Relaxed structures: Sb2Se3

In Sb2Se3, one Se atom in 24 (3-fold site) was replaced by Cl or As. All runs used one cell of 40 atoms, in which the atoms and the lattice relaxed.

Cl substituting for Se (3-fold site) in Sb2Se3 (Pnma), 1 in 24, relaxed in PBE+D3(BJ) (VASP):
40
Lattice="0 -8.0315 0 11.5995 0 0.0429 0.0417 4.0158 11.3358" pbc="T T T"
Sb 1.729 -4.946 0.365
Sb 1.729 -1.078 0.365
Se 7.294 -5.023 0.636
Se 7.294 -1.001 0.636
Se 10.962 -5.044 1.552
Se 10.962 -0.98 1.552
Sb 5.995 -7.028 1.931
Sb 6.022 -3.012 1.958
Cl 2.453 -7.028 2.23
Se 2.497 -3.012 2.219
Se 8.333 -3.012 3.436
Se 8.313 1.004 3.425
Sb 0.204 -3.012 3.689
Sb 0.074 1.004 3.974
Se 5.154 -5.017 4.178
Se 5.154 -1.006 4.178
Se 1.512 -5.018 5.023
Se 1.512 -1.005 5.023
Sb 7.573 -5.029 5.223
Sb 7.573 -0.995 5.223
Sb 4.055 1.004 6.13
Sb 4.056 -3.012 6.156
Se 10.136 1.004 6.337
Se 10.128 -3.012 6.351
Se 6.481 -3.012 7.198
Se 6.482 1.004 7.181
Sb 11.467 -4.961 7.603
Sb 11.467 -1.063 7.603
Se 3.325 -5.023 7.944
Se 3.325 -1 7.944
Se 9.192 -0.954 9.151
Se 9.192 2.961 9.151
Sb 5.64 -1.011 9.413
Sb 5.64 3.019 9.413
Se 0.705 -3.012 9.796
Se 0.737 1.004 9.946
Se 4.366 -3.012 10.734
Se 4.369 1.004 10.747
Sb 9.881 -3.012 10.917
Sb 9.842 1.004 11.044

As substituting for Se (3-fold site) in Sb2Se3 (Pnma), 1 in 24, relaxed in PBE+D3(BJ) (VASP):
40
Lattice="0 -7.9525 0 11.7602 0 0.0614 0.0593 3.9763 11.2171" pbc="T T T"
Sb 1.814 -5.012 0.558
Se 7.396 -4.968 0.589
Sb 1.814 -0.952 0.558
Se 7.396 -0.996 0.589
Se 11.107 -4.962 1.583
Se 11.107 -1.002 1.583
Sb 6.112 -2.982 1.92
Sb 6.108 -6.958 1.971
As 2.654 -6.958 2.284
Se 2.548 -2.982 2.285
Se 8.441 -2.982 3.375
Se 8.449 0.994 3.384
Sb 0.283 0.994 3.631
Sb 0.196 -2.982 3.776
Se 5.271 -4.975 4.131
Se 5.271 -0.99 4.131
Se 1.569 -4.976 5.003
Se 1.569 -0.989 5.003
Sb 7.71 -4.965 5.186
Sb 7.71 -1 5.186
Sb 4.123 -2.982 6.085
Sb 4.135 0.994 6.079
Se 10.23 -2.982 6.247
Se 10.217 0.994 6.275
Se 6.555 -2.982 7.131
Se 6.557 0.994 7.148
Sb 11.573 -4.994 7.591
Sb 11.573 -0.971 7.591
Se 3.366 -4.97 7.876
Se 3.366 -0.994 7.876
Se 9.25 -1.008 9.02
Se 9.25 2.997 9.02
Sb 5.686 -0.993 9.34
Sb 5.686 2.981 9.34
Se 0.677 0.994 9.58
Se 0.696 -2.982 9.671
Se 4.39 -2.982 10.689
Se 4.397 0.994 10.667
Sb 10.067 -2.982 10.829
Sb 10.068 0.994 10.785
